Relaxed structures: Mg2Pd3Sn2

One point defect at a time was put into Mg2Pd3Sn2: Mg-on-Pd antisite (site 1 of 3); Sn vacancy (11-fold site). The perfect cell has 28 atoms. Its lattice was held, and the atoms relaxed.

Mg2Pd3Sn2 (R3m), relaxed in PBEsol:
{"group": "R3m", "cell": {"a": 4.495, "c": 21.764}, "sites": [["Mg", "3a", 0, 0, 0.0002], ["Mg", "3a", 0, 0, 0.4901], ["Pd", "3a", 0, 0, 0.1238], ["Pd", "3a", 0, 0, 0.6181], ["Pd", "3a", 0, 0, 0.8712], ["Sn", "3a", 0, 0, 0.2495], ["Sn", "3a", 0, 0, 0.7432]]}

A neutral Mg-on-Pd antisite (site 1 of 3) in Mg2Pd3Sn2 (R3m), 28-atom cell, relaxed in r2SCAN (doubtful: the result may have an error that comes from the set-up or the analysis):
{"group": "R3m", "cell": {"a": 9.028, "c": 21.904}, "sites": [["Mg", "3a", 0, 0, 0.4981], ["Mg", "3a", 0, 0, 0.63], ["Mg", "3a", 0, 0, 0.9915], ["Mg", "9b", 0.0183, 0.5091, 0.9922], ["Mg", "9b", 0.1695, 0.3389, 0.8324], ["Pd", "3a", 0, 0, 0.1189], ["Pd", "3a", 0, 0, 0.3745], ["Pd", "9b", 0.0021, 0.501, 0.622], ["Pd", "9b", 0.0023, 0.5011, 0.1183], ["Pd", "9b", 0.0143, 0.5072, 0.3681], ["Sn", "3a", 0, 0, 0.2432], ["Sn", "3a", 0, 0, 0.7598], ["Sn", "9b", 0.0041, 0.5021, 0.7479], ["Sn", "9b", 0.1704, 0.3409, 0.575]]}

A neutral Mg-on-Pd antisite (site 1 of 3) in Mg2Pd3Sn2 (R3m), 28-atom cell, relaxed in PBEsol (doubtful: the result may have an error that comes from the set-up or the analysis):
{"group": "R3m", "cell": {"a": 8.991, "c": 21.764}, "sites": [["Mg", "3a", 0, 0, 0.1303], ["Mg", "3a", 0, 0, 0.4915], ["Mg", "3a", 0, 0, 0.9985], ["Mg", "9b", 0.0174, 0.5087, 0.4916], ["Mg", "9b", 0.1698, 0.3395, 0.3325], ["Pd", "3a", 0, 0, 0.6184], ["Pd", "3a", 0, 0, 0.8743], ["Pd", "9b", 0.0022, 0.5011, 0.1226], ["Pd", "9b", 0.0025, 0.5013, 0.6176], ["Pd", "9b", 0.0134, 0.5067, 0.8685], ["Sn", "3a", 0, 0, 0.2607], ["Sn", "3a", 0, 0, 0.7431], ["Sn", "9b", 0.0039, 0.5019, 0.2484], ["Sn", "9b", 0.1711, 0.3423, 0.0747]]}

A neutral Sn vacancy (11-fold site) in Mg2Pd3Sn2 (R3m), 28-atom cell, relaxed in r2SCAN:
{"group": "R3m", "cell": {"a": 9.028, "c": 21.904}, "sites": [["Mg", "3a", 0, 0, 0.0008], ["Mg", "3a", 0, 0, 0.4884], ["Mg", "9b", 0.0121, 0.5061, 0.4858], ["Mg", "9b", 0.1771, 0.3541, 0.3369], ["Pd", "3a", 0, 0, 0.1247], ["Pd", "3a", 0, 0, 0.6085], ["Pd", "3a", 0, 0, 0.8734], ["Pd", "9b", 0.0055, 0.5027, 0.8719], ["Pd", "9b", 0.0151, 0.5075, 0.1262], ["Pd", "9b", 0.1675, 0.335, 0.9512], ["Sn", "3a", 0, 0, 0.251], ["Sn", "9b", 0.0002, 0.5001, 0.7426], ["Sn", "9b", 0.1679, 0.3358, 0.5834]]}

A neutral Sn vacancy (11-fold site) in Mg2Pd3Sn2 (R3m), 28-atom cell, relaxed in PBEsol:
{"group": "R3m", "cell": {"a": 8.991, "c": 21.764}, "sites": [["Mg", "3a", 0, 0, 0.0011], ["Mg", "3a", 0, 0, 0.488], ["Mg", "9b", 0.0127, 0.5063, 0.485], ["Mg", "9b", 0.1785, 0.357, 0.3374], ["Pd", "3a", 0, 0, 0.1253], ["Pd", "3a", 0, 0, 0.6081], ["Pd", "3a", 0, 0, 0.8736], ["Pd", "9b", 0.0053, 0.5027, 0.872], ["Pd", "9b", 0.0148, 0.5074, 0.1266], ["Pd", "9b", 0.1675, 0.335, 0.9506], ["Sn", "3a", 0, 0, 0.2516], ["Sn", "9b", 0.1668, 0.3335, 0.0757], ["Sn", "9b", 0.168, 0.3359, 0.5836]]}
